ScTaSe2Te2 (P3m1)

This crystal was built from ScTaS2Te2 (P3m1; itself made from MoS2 by substitution) by replacing S by Se.

How was it computed?
The geometry is from PBE+D3(BJ) (VASP, 520 eV cutoff) under symmetry constraints.

Computing times, on virtual CPUs of a shared server
Method | k-points | One run
PBE+D3(BJ) (VASP) | 13×13×3 | not given
MS2 (GPAW) | 13×13×3 | 6.8 min on 6 CPUs
One run is the wall time to compute the 6-atom cell from scratch, at fixed geometry with those k-points, plus any analysis of its bands, orbitals and charges, which differs between methods.

The density of states is a broadened average over interpolated bands, and can be 20% or more from the value at the Fermi level itself. The k-mesh alone can make changes of about 3% in the density of states, so its trend here is hardly resolved.

What does the calculation predict?
Property | PBE+D3(BJ)
Formation energy (eV/atom) | −0.771
Volume per atom (Å³) | 24.94
Density of states at E_F (states/eV per atom) | 0.65

It has no band gap in PBE+D3(BJ), and the states at the Fermi level are mainly Ta d and Te p.

Where are the atoms?
The crystal is trigonal (P3m1). Its primitive cell in JSON:
{"lattice_angstrom": [[3.5651, 0.0, 0.0], [-1.7826, 3.0875, 0.0], [0.0, 0.0, 13.5942]], "species": ["Se", "Se", "Sc", "Te", "Te", "Ta"], "fractional": [[0.0, 0.0, 0.6283], [0.6667, 0.3333, 0.1154], [0.0, 0.0, 0.2293], [0.6667, 0.3333, 0.3956], [0.0, 0.0, 0.886], [0.6667, 0.3333, 0.7453]]}